Relaxed structures: AgInSSe

Films of AgInSSe with (11-20) faces were cut to different thicknesses. Each has the bulk's composition, and bare surfaces. The in-plane lattice was held at the bulk's, and all atoms relaxed.

The (11-20) surface of AgInSSe (R3m), 3.8 Å film, relaxed in PBEsol (Quantum ESPRESSO):
8
Lattice="6.7332 0.0021 0 -2.2008 6.2907 0 0 0 14.9239" pbc="T T F"
Se 4.118 4.558 5.727
S 0.425 1.766 5.933
Ag 2.264 3.114 6.252
In 5.625 3.148 7.273
In 6.725 0.003 7.651
Ag 1.164 6.259 8.672
S -0.675 4.911 8.991
Se 5.218 1.413 9.197

The (11-20) surface of AgInSSe (R3m), 5.8 Å film, relaxed in PBEsol (Quantum ESPRESSO):
12
Lattice="6.7332 0.0021 0 -2.2008 6.2907 0 0 0 16.8477" pbc="T T F"
In -0.994 3.15 6.609
Se 3.272 4.721 6.565
Ag 1.083 6.287 6.592
S 1.238 1.576 6.654
In 0.051 0.004 8.424
Se 4.553 1.523 8.424
Ag 2.234 3.132 8.424
S -0.043 4.774 8.424
S 1.238 1.576 10.193
In -0.994 3.15 10.239
Se 3.272 4.721 10.283
Ag 1.083 6.287 10.255

The (11-20) surface of AgInSSe (R3m), 7.7 Å film, relaxed in PBEsol (Quantum ESPRESSO):
16
Lattice="6.7332 0.0021 0 -2.2008 6.2907 0 0 0 18.7716" pbc="T T F"
Se 3.705 4.91 5.861
S 0.436 1.852 6.036
Ag 2.519 2.783 6.703
In 5.488 3.395 6.91
In 0.018 0.381 8.016
Ag 2.067 5.269 7.952
Se 4.235 1.598 8.414
S -0.338 4.982 8.63
S 0.762 1.836 10.142
Se 3.135 4.743 10.358
Ag 3.167 2.124 10.819
In -1.082 3.526 10.756
In 6.588 0.25 11.861
Ag 1.419 5.928 12.068
S -0.665 4.998 12.735
Se 4.805 1.765 12.911
